Monoclinic Sb4GaP3As2 from first principles

This crystal was built from In4GaP3As2 (Cm; itself made from InP by substitution) by replacing In by Sb.

Our DFT code relaxed the cell in PBEsol, with our DFT code's soft PAW datasets, plane waves to 420 eV, Gaussian smearing of 0.1 eV. A copy was also relaxed with the machine-learned potential PET-MAD-S 1.6.

Computing times, on virtual CPUs of a shared Intel Xeon server
Method | k-points | One run
PBEsol (our DFT code) | 7×5×7 | 2.1 min on 6 CPUs
TASK (VASP) | 7×5×7 | not given
HSE06 (VASP) | 4×3×4 | not given
PET-MAD-S 1.6 | n/a | under 1 s on 1 CPU
One run is the wall time to compute the 10-atom cell from scratch, at fixed geometry with those k-points, plus any analysis of its bands, orbitals and charges, which differs between methods.

The cell's proportions changed by 103% as it relaxed. A machine-learned potential finds that this structure, once disturbed, distorts and gains at least 5 meV per atom. The formation energy's elemental references include orthorhombic P.

The crystal is monoclinic (Cm). Its primitive cell in extended XYZ format, in Å:
10
Lattice="0 3.893 0 -1.2295 0 3.8158 13.2718 -1.9465 5.4966" pbc="T T T"
P 5.288 1.947 2.826
P 7.426 0 5.394
P 9.583 1.947 8.017
Ga 11.9 1.947 8.878
As -0.344 1.947 1.345
As 1.799 0 4.046
Sb 2.168 1.947 2.175
Sb 4.386 0 4.892
Sb 7.792 1.947 3.652
Sb 9.906 0 6.291

Ga has 4 As at 2.64 to 3.00 and 1 P at 2.47 Å.

Method | Formation energy (eV/atom) | Volume per atom (Å³) | Bulk modulus (GPa)
PBEsol | 0.032 | 22.35 | n/a
PET-MAD-S 1.6 | 0.054 | 24.47 | 26

It has no band gap in PBEsol. The hybrid B1WC in the program VASP has no result, as it ends with partly filled bands, in which exact exchange at long range can trap a run.

At 0 K, PET-MAD-S 1.6 finds it unstable, with imaginary vibration in a supercell of 40 atoms (down to 27i cm⁻¹). In PBEsol it is unstable against its elements.